Relaxed structures: HfTi2Se6

Sheets with different numbers of (0001) layers were taken from layered HfTi2Se6, stacked as in the bulk. Each sheet stands free in vacuum, and its atoms and in-plane lattice relaxed.

HfTi2Se6 (P-31m), relaxed in rVV10:
{"group": "P-31m", "cell": {"a": 6.332, "c": 6.115}, "sites": [["Hf", "1a", 0, 0, 0], ["Se", "6k", 0, 0.3435, 0.2556], ["Ti", "2c", "1/3", "2/3", 0]]}

A sheet of HfTi2Se6 (P-31m), 1 layer, relaxed in r2SCAN+D3(BJ):
9
Lattice="6.2716 0 0 -3.1358 5.4314 0 0 0 16.1247" pbc="T T F"
Se 4.116 0 6.53
Se 1.078 1.867 6.53
Se -2.058 3.564 6.53
Hf 0 0 8.062
Ti 3.136 1.81 8.062
Ti 0 3.621 8.062
Se 2.156 0 9.595
Se -1.078 1.867 9.595
Se 2.058 3.564 9.595

A sheet of HfTi2Se6 (P-31m), 1 layer, relaxed in rVV10:
9
Lattice="6.3202 0 0 -3.1601 5.4735 0 0 0 16.1247" pbc="T T F"
Se 4.147 0 6.496
Se 1.086 1.882 6.496
Se -2.074 3.592 6.496
Hf 0 0 8.062
Ti 3.16 1.824 8.062
Ti 0 3.649 8.062
Se 2.173 0 9.629
Se -1.086 1.882 9.629
Se 2.074 3.592 9.629

A sheet of HfTi2Se6 (P-31m), 1 layer, relaxed in r2SCAN+rVV10:
9
Lattice="6.2686 0 0 -3.1343 5.4287 0 0 0 16.1247" pbc="T T F"
Se 4.114 0 6.53
Se 1.077 1.866 6.53
Se -2.057 3.563 6.53
Hf 0 0 8.062
Ti 3.134 1.81 8.062
Ti 0 3.619 8.062
Se 2.155 0 9.595
Se -1.077 1.866 9.595
Se 2.057 3.563 9.595

A sheet of HfTi2Se6 (P-31m), 2 layers, relaxed in r2SCAN+D3(BJ):
18
Lattice="6.2665 0 0 -3.1333 5.427 0 0 0 22.2476" pbc="T T F"
Se 4.106 0 6.536
Se 1.081 1.871 6.536
Se -2.053 3.555 6.536
Hf 0 0 8.049
Ti 3.133 1.809 8.082
Ti 0 3.618 8.082
Se 2.146 0 9.599
Se -1.073 1.859 9.599
Se 2.06 3.568 9.599
Se 4.12 0 12.648
Se 1.073 1.859 12.648
Se -2.06 3.568 12.648
Hf 0 0 14.199
Ti 3.133 1.809 14.166
Ti 0 3.618 14.166
Se 2.161 0 15.712
Se -1.081 1.871 15.712
Se 2.053 3.555 15.712

A sheet of HfTi2Se6 (P-31m), 2 layers, relaxed in rVV10:
18
Lattice="6.3231 0 0 -3.1616 5.476 0 0 0 22.2476" pbc="T T F"
Se 4.141 0 6.483
Se 1.091 1.89 6.483
Se -2.07 3.586 6.483
Hf 0 0 8.023
Ti 3.162 1.825 8.066
Ti 0 3.651 8.066
Se 2.164 0 9.615
Se -1.082 1.874 9.615
Se 2.08 3.602 9.615
Se 4.159 0 12.633
Se 1.082 1.874 12.633
Se -2.08 3.602 12.633
Hf 0 0 14.224
Ti 3.162 1.825 14.181
Ti 0 3.651 14.181
Se 2.182 0 15.765
Se -1.091 1.89 15.765
Se 2.07 3.586 15.765

A sheet of HfTi2Se6 (P-31m), 2 layers, relaxed in r2SCAN+rVV10:
18
Lattice="6.268 0 0 -3.134 5.4282 0 0 0 22.2476" pbc="T T F"
Se 4.108 0 6.525
Se 1.08 1.871 6.525
Se -2.054 3.557 6.525
Hf 0 0 8.04
Ti 3.134 1.809 8.069
Ti 0 3.619 8.069
Se 2.147 0 9.59
Se -1.074 1.86 9.59
Se 2.06 3.569 9.59
Se 4.121 0 12.658
Se 1.074 1.86 12.658
Se -2.06 3.569 12.658
Hf 0 0 14.208
Ti 3.134 1.809 14.179
Ti 0 3.619 14.179
Se 2.16 0 15.723
Se -1.08 1.871 15.723
Se 2.054 3.557 15.723
